Sr3Co2Ga6 (Immm)

The starting structure is that of Eu3Ga8 (Immm), with the Ga on one of its sites replaced by Co, and Eu replaced by Sr.

VASP relaxed the atoms and the lattice in PBE, with PBE PAW potentials (Co, Ga_d, Sr_sv), a 520 eV cutoff, Gaussian smearing of 0.1 eV and 6×6×6 k-points along the computed cell's own vectors. The spins are collinear and spin–orbit coupling is left out, so no moment has an orbital part. An atom's moment is the part within a sphere round it, so the atoms' moments needn't add up to the cell's. In a test, such moments on V to Ni lay typically 0.2 to 0.4 μB from measured ordered moments. In a test, a search of spin orders like the one below ended with antiparallel spins for three in four known antiferromagnets, and with parallel ones for seven in eight ferromagnets.

Computing times, on virtual CPUs of a shared Intel Xeon server
Method | k-points | Work | Runs | Total CPU time
PBE (VASP) | 6×6×6 | 1 cell of 11 atoms, relaxed | 8 | 17 h
A total includes any relaxation, mostly from another method's geometry, and further runs for band edges, spin states, other properties or references, whose cells and meshes can differ.

A machine-learned potential finds that the relaxed structure, once disturbed, distorts and gains about 7 meV per atom or more. The PBE formation energy is against the pure elements, each relaxed by the same method, and has no fitted corrections. In a test on known compounds, such values lay typically 0.05 eV per atom from measured enthalpies, and over 0.18 in one case of ten. It doesn't show whether the crystal is stable against other compounds.

The crystal is orthorhombic (Immm). Its 11-atom cell in fractional coordinates:
a, b, c = 4.418, 4.545, 12.641 Å; α, β, γ = 100.36°, 100.07°, 90°
Co 0.2104 0.7104 0.4208
Co 0.7896 0.2896 0.5792
Ga 0.2492 0.2492 0.4984
Ga 0.7508 0.7508 0.5016
Ga 0.4476 0.4476 0.8953
Ga 0.5524 0.5524 0.1047
Ga 0.1118 0.6118 0.2237
Ga 0.8882 0.3882 0.7763
Sr 0 0 0
Sr 0.3483 0.8483 0.6967
Sr 0.6517 0.1517 0.3033

Spin moments in μB, in the same order of atoms:
PBE: 0.63 −0.63 0.00 0.00 0.01 −0.01 −0.02 0.02 0.00 0.01 −0.01

Property | Method and value
Net spin moment of the 11-atom cell | PBE gives 0.00 μB
Formation energy | PBE gives −0.337 eV/atom
Volume | PBE gives 22.34 Å³ per atom

In PBE the state given has antiparallel spins that cancel, and no gap or one of under 0.1 eV. Its spins started with sizes of 2.5 μB on Co. The crystal was first relaxed from a start with parallel spins, and two other patterns of signs were then tried at that geometry. The lower lay 14 meV per atom of Co below the first state, so it was relaxed in its turn and is the one given. The first had parallel spins, with a net moment of 0.20 μB for this cell. An order that wasn't tried may lie lower. The relaxation kept the symmetry of the atoms and their starting spins. Any distortions of under 0.02 Å were then averaged out.